Crystal record: GaB4As3Sb2 (R3m)

This crystal was built from GaAl4As3Sb2 (R3m; itself made from AlAs by substitution) by replacing Al by B.

Structure relaxed by r2SCAN in our DFT code. Relaxed separately: PBEsol (our DFT code) and the machine-learned potential PET-OMat-S.

Computing times, on virtual CPUs of a shared AMD EPYC server
Method | k-points | One run
r2SCAN (our DFT code) | 9×9×9 | 2.5 min on 1 CPU
PBEsol (our DFT code) | 9×9×9 | 1.7 min on 1 CPU
LAK (VASP) | 9×9×9 | not given
rMGGAC (VASP) | 9×9×9 | not given
HSE06 (VASP) | 5×5×5 | not given
PET-OMat-S | n/a | under 1 s on 1 CPU
One run is the wall time to compute the 10-atom cell from scratch, at fixed geometry with those k-points, plus any analysis of its bands, orbitals and charges, which differs between methods.

An atom moved by 1.2 Å as the cell relaxed, so its bonds may not be those that it was built with. The cell's proportions changed by 23% as it relaxed. A machine-learned potential finds that this structure, once disturbed, distorts and gains at least 25 meV per atom. The density of states is a broadened average over interpolated bands, and can be 20% or more from the value at the Fermi level itself.

{"space_group": "R3m (No. 160, hexagonal axes)", "abc_angstrom": [3.413, 3.413, 53.549], "angles": [90, 90, 120], "sites": [["B", "3a", 0, 0, 0.9821], ["B", "3a", 0, 0, 0.8198], ["B", "3a", 0, 0, 0.2042], ["B", "3a", 0, 0, 0.5973], ["Ga", "3a", 0, 0, 0.377], ["As", "3a", 0, 0, 0.3284], ["As", "3a", 0, 0, 0.1661], ["As", "3a", 0, 0, 0.9435], ["Sb", "3a", 0, 0, 0.7769], ["Sb", "3a", 0, 0, 0.5548]]}

Property | Method and value
Formation energy (eV/atom) | r2SCAN gives 0.174, PBEsol gives 0.210, PET-OMat-S gives 0.217
Volume per atom (Å³) | r2SCAN gives 18.01, PBEsol gives 17.15, PET-OMat-S gives 17.95
Density of states at E_F (states/eV per atom) | r2SCAN gives 0.17, PBEsol gives 0.22
Highest phonon at Γ (cm⁻¹) | r2SCAN gives 682, PET-OMat-S gives 671

It has no band gap in r2SCAN.

At 0 K, r2SCAN finds no imaginary vibration at the zone centre, though PET-OMat-S finds almost no stiffness against one strain. In r2SCAN it is unstable against its elements.